Crystal record: Yb3AgHg2Ge3 (Amm2)

This crystal was built from YbAgGe (P-62m) by replacing 66.7% of the Ag by Hg in an ordered pattern.

Our DFT code relaxed the cell in r2SCAN, with our DFT code's soft PAW datasets, plane waves to 500 eV, Gaussian smearing of 0.1 eV. A copy was also relaxed with the hybrid HSE12 (our DFT code), PBEsol (our DFT code) and the machine-learned potential MACE-MPA-0.

Computing times, on virtual CPUs of a shared AMD EPYC server
Method | k-points | One run
r2SCAN (our DFT code) | 5×5×8 | 2.7 min on 2 CPUs
PBEsol (our DFT code) | 5×5×8 | 2.6 min on 1 CPU
HSE12 (our DFT code) | 5×5×8 | 3.3 min on 12 CPUs
MACE-MPA-0 | n/a | under 1 s on 1 CPU
One run is the wall time to compute the 9-atom cell from scratch, at fixed geometry with those k-points, plus any analysis of its bands, orbitals and charges, which differs between methods.

HSE12 tends to make a metal's bands too wide and its moments too large, so a GGA is often nearer to measurement. HSE12 is a refit of the screened hybrid HSE06, with more exact exchange. The density of states is a broadened average over interpolated bands, and can be 20% or more from the value at the Fermi level itself.

The crystal is orthorhombic (Amm2). Its primitive cell in POSCAR format:
Yb3AgHg2Ge3
1.0
7.2662 0.0399 0
-3.5986 6.2329 0
0 0 4.2912
Ge Hg Ag Yb
3 2 1 3
Direct
0 0.9924 0
0.3242 0.6667 0.5
0.6758 0.3425 0.5
0.7403 0.9949 0.5
0.2597 0.2546 0.5
0 0.7447 0.5
0.4169 0.0015 0
0.5831 0.5846 0
0 0.418 0

At 0 K, PBEsol finds no imaginary vibration at the zone centre. Its r2SCAN energy of mixing from YbAgGe and YbHgGe in the P-62m structure is −20 meV/atom.

Property | r2SCAN | HSE12 | PBEsol | MACE-MPA-0
Formation energy (eV/atom) | −0.579 | n/a | −0.580 | −0.533
Volume per atom (Å³) | 21.66 | 22.63 | 20.95 | 22.50
Bulk modulus (GPa) | 70 | n/a | 73 | 58
Density of states within 0.4 eV of E_F (states/eV per atom) | 4.72 | 0.29 | 4.57 | n/a
Shear modulus (GPa) | 39 | n/a | 40 | 24
Debye temperature from elasticity (K) | 227 | n/a | 230 | 182

It has no band gap in r2SCAN, and the states at the Fermi level are mainly Yb f. It has none in HSE12 either. TM in the program VASP has no result, as its relaxation didn't settle in 14 steps.